Relaxed structures: Mg2SiO4

In Mg2SiO4, one Mg atom in 8 was replaced by Sc, Re or Ir. All runs used one cell of 28 atoms, in which the atoms and the lattice relaxed.

Sc substituting for Mg in Mg2SiO4 (Fd-3m), 1 in 8, spin-polarized, relaxed in r2SCAN:
{"group": "P2/m", "cell": {"a": 5.739, "b": 5.776, "c": 8.145, "beta": 90.72}, "sites": [["Mg", "1a", 0, 0, 0], ["Mg", "1f", 0, 0.5, 0.5], ["Mg", "1h", 0.5, 0.5, 0.5], ["Mg", "4o", 0.2482, 0.2485, 0.7499], ["O", "2m", 0.0116, 0, 0.2578], ["O", "2m", 0.4816, 0, 0.2657], ["O", "2n", 0.0099, 0.5, 0.2481], ["O", "2n", 0.4894, 0.5, 0.2463], ["O", "4o", 0.2437, 0.2698, 0.0112], ["O", "4o", 0.2478, 0.2385, 0.4963], ["Sc", "1d", 0.5, 0, 0], ["Si", "2m", 0.2459, 0, 0.381], ["Si", "2n", 0.2462, 0.5, 0.1319]]}

Sc substituting for Mg in Mg2SiO4 (Fd-3m), 1 in 8, spin-polarized, relaxed in PBEsol:
{"group": "P2/m", "cell": {"a": 5.753, "b": 5.783, "c": 8.161, "beta": 90.58}, "sites": [["Mg", "1a", 0, 0, 0], ["Mg", "1f", 0, 0.5, 0.5], ["Mg", "1h", 0.5, 0.5, 0.5], ["Mg", "4o", 0.2479, 0.2483, 0.7498], ["O", "2m", 0.0114, 0, 0.2576], ["O", "2m", 0.482, 0, 0.2636], ["O", "2n", 0.0098, 0.5, 0.2478], ["O", "2n", 0.4907, 0.5, 0.2468], ["O", "4o", 0.2457, 0.2683, 0.011], ["O", "4o", 0.2482, 0.2389, 0.4964], ["Sc", "1d", 0.5, 0, 0], ["Si", "2m", 0.246, 0, 0.3806], ["Si", "2n", 0.2476, 0.5, 0.1322]]}

Re substituting for Mg in Mg2SiO4 (Fd-3m), 1 in 8, spin-polarized, relaxed in r2SCAN:
{"group": "P2/m", "cell": {"a": 5.72, "b": 5.759, "c": 8.145, "beta": 91.94}, "sites": [["Mg", "1a", 0, 0, 0], ["Mg", "1f", 0, 0.5, 0.5], ["Mg", "1h", 0.5, 0.5, 0.5], ["Mg", "4o", 0.2579, 0.2451, 0.7542], ["O", "2m", 0.0027, 0, 0.2561], ["O", "2m", 0.4699, 0, 0.2648], ["O", "2n", 0.0068, 0.5, 0.2465], ["O", "2n", 0.4922, 0.5, 0.2504], ["O", "4o", 0.2467, 0.2377, 0.497], ["O", "4o", 0.2469, 0.269, 0.0172], ["Re", "1d", 0.5, 0, 0], ["Si", "2m", 0.239, 0, 0.3809], ["Si", "2n", 0.2463, 0.5, 0.1383]]}

Re substituting for Mg in Mg2SiO4 (Fd-3m), 1 in 8, spin-polarized, relaxed in PBEsol:
{"group": "P2/m", "cell": {"a": 5.722, "b": 5.775, "c": 8.149, "beta": 91.86}, "sites": [["Mg", "1a", 0, 0, 0], ["Mg", "1f", 0, 0.5, 0.5], ["Mg", "1h", 0.5, 0.5, 0.5], ["Mg", "4o", 0.2574, 0.245, 0.7547], ["O", "2m", 0.0014, 0, 0.2556], ["O", "2m", 0.469, 0, 0.2615], ["O", "2n", 0.0066, 0.5, 0.2462], ["O", "2n", 0.4945, 0.5, 0.2514], ["O", "4o", 0.2472, 0.2376, 0.4971], ["O", "4o", 0.2495, 0.2681, 0.0174], ["Re", "1d", 0.5, 0, 0], ["Si", "2m", 0.2382, 0, 0.3802], ["Si", "2n", 0.2483, 0.5, 0.1386]]}

Ir substituting for Mg in Mg2SiO4 (Fd-3m), 1 in 8, spin-polarized, relaxed in r2SCAN:
{"group": "P2/m", "cell": {"a": 5.719, "b": 5.841, "c": 8.049, "beta": 91.48}, "sites": [["Ir", "1d", 0.5, 0, 0], ["Mg", "1a", 0, 0, 0], ["Mg", "1f", 0, 0.5, 0.5], ["Mg", "1h", 0.5, 0.5, 0.5], ["Mg", "4o", 0.255, 0.2493, 0.755], ["O", "2m", 0.0029, 0, 0.2558], ["O", "2m", 0.4762, 0, 0.2592], ["O", "2n", 0.0069, 0.5, 0.2507], ["O", "2n", 0.4888, 0.5, 0.2475], ["O", "4o", 0.2356, 0.2747, 0.0115], ["O", "4o", 0.2494, 0.2353, 0.4953], ["Si", "2m", 0.2402, 0, 0.3788], ["Si", "2n", 0.2421, 0.5, 0.1337]]}

Ir substituting for Mg in Mg2SiO4 (Fd-3m), 1 in 8, spin-polarized, relaxed in PBEsol:
{"group": "P2/m", "cell": {"a": 5.708, "b": 5.812, "c": 8.123, "beta": 91.76}, "sites": [["Ir", "1d", 0.5, 0, 0], ["Mg", "1a", 0, 0, 0], ["Mg", "1f", 0, 0.5, 0.5], ["Mg", "1h", 0.5, 0.5, 0.5], ["Mg", "4o", 0.2566, 0.2479, 0.7542], ["O", "2m", 0.0024, 0, 0.2551], ["O", "2m", 0.4761, 0, 0.2632], ["O", "2n", 0.0065, 0.5, 0.2493], ["O", "2n", 0.4901, 0.5, 0.2485], ["O", "4o", 0.2411, 0.2709, 0.0118], ["O", "4o", 0.2478, 0.2372, 0.4964], ["Si", "2m", 0.2398, 0, 0.3802], ["Si", "2n", 0.2433, 0.5, 0.1343]]}
